Relaxed structures: CeRu2P2

One point defect at a time was put into CeRu2P2: Ru vacancy; Ce vacancy. The perfect cell has 25 atoms. Its lattice was held, and the atoms relaxed.

A neutral Ru vacancy in CeRu2P2 (I4/mmm), 25-atom cell, relaxed in PBEsol:
{"group": "I-4", "cell": {"a": 8.996, "c": 9.642}, "sites": [["Ce", "2a", 0, 0, 0], ["Ce", "8g", 0.0977, 0.3054, 0.4957], ["P", "4e", 0, 0, 0.3755], ["P", "8g", 0.0939, 0.3089, 0.1316], ["P", "8g", 0.0998, 0.2984, 0.8744], ["Ru", "2d", 0, 0.5, 0.75], ["Ru", "8g", 0.1004, 0.802, 0.2535], ["Ru", "8g", 0.1024, 0.8, 0.7509]]}

A neutral Ce vacancy in CeRu2P2 (I4/mmm), 25-atom cell, spin-polarized, relaxed in PBEsol:
{"group": "I4/m", "cell": {"a": 8.996, "c": 9.642}, "sites": [["Ce", "8h", 0.1016, 0.3014, 0.5], ["P", "4e", 0, 0, 0.3741], ["P", "16i", 0.1019, 0.2994, 0.1283], ["Ru", "4d", 0, 0.5, 0.25], ["Ru", "16i", 0.0991, 0.8, 0.2497]]}
